Relaxed structures: Pb3S2Te

The S and Te atoms of Pb3S2Te were arranged in different patterns on the sites that they share. All patterns used one cell of 12 atoms with 6 of these sites, and the atoms and the lattice relaxed.

Pb3S2Te (P-3m1), P-3m1 order with 33% unlike pairs, relaxed in HSE06 (VASP):
{"group": "P-3m1", "cell": {"a": 4.344, "c": 10.651}, "sites": [["Pb", "1b", 0, 0, 0.5], ["Pb", "2d", "1/3", "2/3", 0.8112], ["S", "2d", "1/3", "2/3", 0.3435], ["Te", "1a", 0, 0, 0]]}

Pb3S2Te (P-3m1), P-3m1 order with 33% unlike pairs, relaxed in PBEsol (Quantum ESPRESSO):
{"group": "P-3m1", "cell": {"a": 4.295, "c": 10.516}, "sites": [["Pb", "1b", 0, 0, 0.5], ["Pb", "2d", "1/3", "2/3", 0.8102], ["S", "2d", "1/3", "2/3", 0.344], ["Te", "1a", 0, 0, 0]]}

Pb3S2Te (P-3m1), P-3m1 order with 33% unlike pairs, relaxed in r2SCAN (VASP):
{"group": "P-3m1", "cell": {"a": 4.356, "c": 10.657}, "sites": [["Pb", "1b", 0, 0, 0.5], ["Pb", "2d", "1/3", "2/3", 0.8108], ["S", "2d", "1/3", "2/3", 0.3439], ["Te", "1a", 0, 0, 0]]}

Pb3S2Te (P-3m1), P3m1 order with 33% unlike pairs, relaxed in HSE06 (VASP):
{"group": "P-3m1", "cell": {"a": 4.344, "c": 21.296}, "sites": [["Pb", "2c", 0, 0, 0.2339], ["Pb", "2d", "1/3", "2/3", 0.0782], ["Pb", "2d", "1/3", "2/3", 0.5774], ["S", "1a", 0, 0, 0], ["S", "1b", 0, 0, 0.5], ["S", "2d", "1/3", "2/3", 0.8433], ["Te", "2d", "1/3", "2/3", 0.3284]]}

Pb3S2Te (P-3m1), P3m1 order with 33% unlike pairs, relaxed in PBEsol (Quantum ESPRESSO):
{"group": "P-3m1", "cell": {"a": 4.295, "c": 21.023}, "sites": [["Pb", "2c", 0, 0, 0.2668], ["Pb", "2d", "1/3", "2/3", 0.422], ["Pb", "2d", "1/3", "2/3", 0.9228], ["S", "1a", 0, 0, 0], ["S", "1b", 0, 0, 0.5], ["S", "2d", "1/3", "2/3", 0.6562], ["Te", "2d", "1/3", "2/3", 0.1719]]}

Pb3S2Te (P-3m1), P3m1 order with 33% unlike pairs, relaxed in r2SCAN (VASP):
{"group": "P-3m1", "cell": {"a": 4.356, "c": 21.315}, "sites": [["Pb", "2c", 0, 0, 0.2335], ["Pb", "2d", "1/3", "2/3", 0.078], ["Pb", "2d", "1/3", "2/3", 0.5774], ["S", "1a", 0, 0, 0], ["S", "1b", 0, 0, 0.5], ["S", "2d", "1/3", "2/3", 0.8437], ["Te", "2d", "1/3", "2/3", 0.3282]]}

Pb3S2Te (P-3m1), P3m1 order with 17% unlike pairs, relaxed in HSE06 (VASP):
{"group": "P-3m1", "cell": {"a": 4.344, "c": 21.305}, "sites": [["Pb", "1a", 0, 0, 0], ["Pb", "1b", 0, 0, 0.5], ["Pb", "2d", "1/3", "2/3", 0.3435], ["Pb", "2d", "1/3", "2/3", 0.8119], ["S", "2c", 0, 0, 0.265], ["S", "2d", "1/3", "2/3", 0.5784], ["Te", "2d", "1/3", "2/3", 0.0938]]}

Pb3S2Te (P-3m1), P3m1 order with 17% unlike pairs, relaxed in PBEsol (Quantum ESPRESSO):
{"group": "P-3m1", "cell": {"a": 4.295, "c": 21.034}, "sites": [["Pb", "1a", 0, 0, 0], ["Pb", "1b", 0, 0, 0.5], ["Pb", "2d", "1/3", "2/3", 0.344], ["Pb", "2d", "1/3", "2/3", 0.8109], ["S", "2c", 0, 0, 0.2657], ["S", "2d", "1/3", "2/3", 0.5782], ["Te", "2d", "1/3", "2/3", 0.0943]]}

Pb3S2Te (P-3m1), P3m1 order with 17% unlike pairs, relaxed in r2SCAN (VASP):
{"group": "P-3m1", "cell": {"a": 4.356, "c": 21.322}, "sites": [["Pb", "1a", 0, 0, 0], ["Pb", "1b", 0, 0, 0.5], ["Pb", "2d", "1/3", "2/3", 0.1561], ["Pb", "2d", "1/3", "2/3", 0.6886], ["S", "2c", 0, 0, 0.2344], ["S", "2d", "1/3", "2/3", 0.9218], ["Te", "2d", "1/3", "2/3", 0.4059]]}

Pb3S2Te (P-3m1), P-3m1 order with 17% unlike pairs, relaxed in HSE06 (VASP):
{"group": "P-3m1", "cell": {"a": 4.344, "c": 21.304}, "sites": [["Pb", "1a", 0, 0, 0], ["Pb", "1b", 0, 0, 0.5], ["Pb", "2d", "1/3", "2/3", 0.1565], ["Pb", "2d", "1/3", "2/3", 0.6881], ["S", "2c", 0, 0, 0.2349], ["S", "2d", "1/3", "2/3", 0.9216], ["Te", "2d", "1/3", "2/3", 0.4062]]}

Pb3S2Te (P-3m1), P-3m1 order with 17% unlike pairs, relaxed in PBEsol (Quantum ESPRESSO):
{"group": "P-3m1", "cell": {"a": 4.294, "c": 21.038}, "sites": [["Pb", "1a", 0, 0, 0], ["Pb", "1b", 0, 0, 0.5], ["Pb", "2d", "1/3", "2/3", 0.1559], ["Pb", "2d", "1/3", "2/3", 0.6891], ["S", "2c", 0, 0, 0.2343], ["S", "2d", "1/3", "2/3", 0.9218], ["Te", "2d", "1/3", "2/3", 0.4057]]}

Pb3S2Te (P-3m1), P-3m1 order with 17% unlike pairs, relaxed in r2SCAN (VASP):
{"group": "P-3m1", "cell": {"a": 4.356, "c": 21.322}, "sites": [["Pb", "1a", 0, 0, 0], ["Pb", "1b", 0, 0, 0.5], ["Pb", "2d", "1/3", "2/3", 0.1561], ["Pb", "2d", "1/3", "2/3", 0.6886], ["S", "2c", 0, 0, 0.2344], ["S", "2d", "1/3", "2/3", 0.9218], ["Te", "2d", "1/3", "2/3", 0.4059]]}
